Crystal record: MnGa2In6 (P-62m)

MnGa2In6 was derived from FeGa2Al6 (P-62m) by replacing Fe by Mn, then replacing Al by In.

How was it computed?
r2SCAN: meta-GGA DFT, gave the structure
HSE06: hybrid DFT, relaxed for itself
PBEsol: plane-wave DFT, relaxed for itself

Computing times, on virtual CPUs of a shared Intel Xeon server
Method | k-points | One run
r2SCAN | 5×5×10 | 2.5 min on 2 CPUs
PBEsol | 5×5×10 | 2.3 min on 1 CPU
HSE12 | 5×5×10 | 2.3 min on 16 CPUs
HSE06 | 5×5×10 | 2 min on 16 CPUs
PBEsol+DMFT (w2dynamics) | 8×6×6 | not given
One run is the wall time to compute the 9-atom cell from scratch, at fixed geometry with those k-points, plus any analysis of its bands, orbitals and charges, which differs between methods. DMFT's k-points and times are for primitive cells, which can have fewer atoms, and one run covers its bands and all the iterations of its loop.

r2SCAN tends to overstate a metal's moments. The formation energy's elemental references include antiferromagnetic fcc Mn. HSE06 tends to make a metal's bands too wide and its moments too large, so a GGA is often nearer to measurement. The density of states is a broadened average over interpolated bands, and can be 20% or more from the value at the Fermi level itself. Bulk MnGa2In6 was computed with parallel spins. At its relaxed geometry under PBEsol, the lower of two antiparallel starts ends within 15 meV per magnetic atom, so the true order is left open. That test may not hold for r2SCAN, which finds much larger moments.

Where are the atoms?
data_MnGa2In6
_symmetry_space_group_name_H-M 'P-62m'
_symmetry_Int_Tables_number 189
_cell_length_a 7.653
_cell_length_b 7.653
_cell_length_c 4.087
_cell_angle_alpha 90
_cell_angle_beta 90
_cell_angle_gamma 120
loop_
_atom_site_label
_atom_site_fract_x
_atom_site_fract_y
_atom_site_fract_z
In1 0 0.617 0
In2 0 0.2725 0.5
Mn1 0 0 0
Ga1 0.3333 0.6667 0.5

What does the calculation predict?
Formation energy (eV/atom): r2SCAN gives 0.053, HSE06 gives 0.057, PBEsol gives 0.103
Spin moment per atom (μB): r2SCAN gives 0.43, HSE06 gives 0.45, PBEsol gives 0.32
Volume per atom (Å³): r2SCAN gives 23.03, HSE06 gives 23.78, PBEsol gives 21.72
Density of states at E_F (states/eV per atom): r2SCAN gives 0.47, HSE06 gives 0.42, PBEsol gives 0.56

It has no band gap in r2SCAN. It has none in HSE12 or HSE06 either. Dynamical mean-field theory (PBEsol+DMFT in w2dynamics; U = 6 eV and J = 0.76 eV on Mn d) describes the paramagnet at 600 K. Such results depend on U and J. The paramagnet is a metal whose carriers scatter strongly off the large moments of Mn, so no mass enhancement is given. It has unscreened d moments of up to 3.4 μB.

What is known of its stability?
At 0 K, r2SCAN finds no imaginary vibration at the zone centre, though the machine-learned potential MACE-MPA-0 finds a vibration that is very soft or unstable. In r2SCAN it is unstable against its elements.